Relaxed structures: La2ScAlO6

In La2ScAlO6, every La atom was replaced by Y, In or Lu. Each began in the structure of La2ScAlO6, and the atoms and the lattice relaxed within its symmetry.

La2ScAlO6 (P4/mmm), unstable to distortion according to a learned potential, relaxed in PBEsol (VASP):
{"group": "P4/mmm", "cell": {"a": 5.482, "c": 3.942}, "sites": [["Al", "1a", 0, 0, 0], ["La", "2e", 0, 0.5, 0.5], ["O", "1b", 0, 0, 0.5], ["O", "1d", 0.5, 0.5, 0.5], ["O", "4j", 0.2387, 0.2387, 0], ["Sc", "1c", 0.5, 0.5, 0]]}

Y2ScAlO6 (P4/mmm), unstable to distortion according to a learned potential, relaxed in PBEsol (VASP):
{"group": "P4/mmm", "cell": {"a": 5.379, "c": 3.869}, "sites": [["Al", "1a", 0, 0, 0], ["O", "1b", 0, 0, 0.5], ["O", "1d", 0.5, 0.5, 0.5], ["O", "4j", 0.2385, 0.2385, 0], ["Sc", "1c", 0.5, 0.5, 0], ["Y", "2e", 0, 0.5, 0.5]]}

In2ScAlO6 (P4/mmm), unstable to distortion according to a learned potential, relaxed in PBEsol (VASP):
{"group": "P4/mmm", "cell": {"a": 5.391, "c": 3.906}, "sites": [["Al", "1a", 0, 0, 0], ["In", "2e", 0, 0.5, 0.5], ["O", "1b", 0, 0, 0.5], ["O", "1d", 0.5, 0.5, 0.5], ["O", "4j", 0.2372, 0.2372, 0], ["Sc", "1c", 0.5, 0.5, 0]]}

Lu2ScAlO6 (P4/mmm), unstable to distortion according to a learned potential, relaxed in PBEsol (VASP):
{"group": "P4/mmm", "cell": {"a": 5.336, "c": 3.838}, "sites": [["Al", "1a", 0, 0, 0], ["Lu", "2e", 0, 0.5, 0.5], ["O", "1b", 0, 0, 0.5], ["O", "1d", 0.5, 0.5, 0.5], ["O", "4j", 0.2385, 0.2385, 0], ["Sc", "1c", 0.5, 0.5, 0]]}

In2ScAlO6 (P4/mmm), held on the lattice of La2ScAlO6, relaxed in PBEsol (VASP):
{"group": "P4/mmm", "cell": {"a": 5.482, "c": 3.942}, "sites": [["Al", "1a", 0, 0, 0], ["In", "2e", 0, 0.5, 0.5], ["O", "1b", 0, 0, 0.5], ["O", "1d", 0.5, 0.5, 0.5], ["O", "4j", 0.2371, 0.2371, 0], ["Sc", "1c", 0.5, 0.5, 0]]}
